Relaxed structures: BaFe2PAs

A uniaxial stress strained BaFe2PAs along [110]. Positive strain is tensile. The atoms and the rest of the lattice relaxed, so that the only stress is the imposed one.

BaFe2PAs (I4mm), +1.2% uniaxial strain along [110], relaxed in r2SCAN (VASP):
{"group": "Fmm2", "cell": {"a": 5.441, "b": 5.509, "c": 12.469}, "sites": [["As", "4a", 0, 0, 0.3446], ["Ba", "4a", 0, 0, 0.0034], ["Fe", "8b", 0.25, 0.25, 0.2443], ["P", "4a", 0, 0, 0.6634]]}

BaFe2PAs (I4mm), +1.2% uniaxial strain along [110], relaxed in PBEsol (VASP):
{"group": "Fmm2", "cell": {"a": 5.419, "b": 5.485, "c": 12.174}, "sites": [["As", "4a", 0, 0, 0.3469], ["Ba", "4a", 0, 0, 0.0039], ["Fe", "8b", 0.25, 0.25, 0.2443], ["P", "4a", 0, 0, 0.6606]]}

BaFe2PAs (I4mm), +2.4% uniaxial strain along [110], relaxed in r2SCAN (VASP):
{"group": "Fmm2", "cell": {"a": 5.439, "b": 5.574, "c": 12.393}, "sites": [["As", "4a", 0, 0, 0.3443], ["Ba", "4a", 0, 0, 0.0031], ["Fe", "8b", 0.25, 0.25, 0.2443], ["P", "4a", 0, 0, 0.6639]]}

BaFe2PAs (I4mm), +2.4% uniaxial strain along [110], relaxed in PBEsol (VASP):
{"group": "Fmm2", "cell": {"a": 5.417, "b": 5.55, "c": 12.092}, "sites": [["As", "4a", 0, 0, 0.3467], ["Ba", "4a", 0, 0, 0.0036], ["Fe", "8b", 0.25, 0.25, 0.2443], ["P", "4a", 0, 0, 0.6611]]}

BaFe2PAs (I4mm), +3.6% uniaxial strain along [110], relaxed in r2SCAN (VASP):
{"group": "Fmm2", "cell": {"a": 5.436, "b": 5.639, "c": 12.318}, "sites": [["As", "4a", 0, 0, 0.3441], ["Ba", "4a", 0, 0, 0.0028], ["Fe", "8b", 0.25, 0.25, 0.2444], ["P", "4a", 0, 0, 0.6644]]}

BaFe2PAs (I4mm), +3.6% uniaxial strain along [110], relaxed in PBEsol (VASP):
{"group": "Fmm2", "cell": {"a": 5.417, "b": 5.615, "c": 12.011}, "sites": [["As", "4a", 0, 0, 0.3465], ["Ba", "4a", 0, 0, 0.0033], ["Fe", "8b", 0.25, 0.25, 0.2443], ["P", "4a", 0, 0, 0.6616]]}

BaFe2PAs (I4mm), +3.6% uniaxial strain along [110], other dimensions held, relaxed in r2SCAN (VASP):
{"group": "Fmm2", "cell": {"a": 5.443, "b": 5.639, "c": 12.551}, "sites": [["As", "4a", 0, 0, 0.343], ["Ba", "4a", 0, 0, 0.0032], ["Fe", "8b", 0.25, 0.25, 0.2443], ["P", "4a", 0, 0, 0.6652]]}

BaFe2PAs (I4mm), +3.6% uniaxial strain along [110], other dimensions held, relaxed in PBEsol (VASP):
{"group": "Fmm2", "cell": {"a": 5.42, "b": 5.615, "c": 12.261}, "sites": [["As", "4a", 0, 0, 0.3452], ["Ba", "4a", 0, 0, 0.0038], ["Fe", "8b", 0.25, 0.25, 0.2443], ["P", "4a", 0, 0, 0.6625]]}
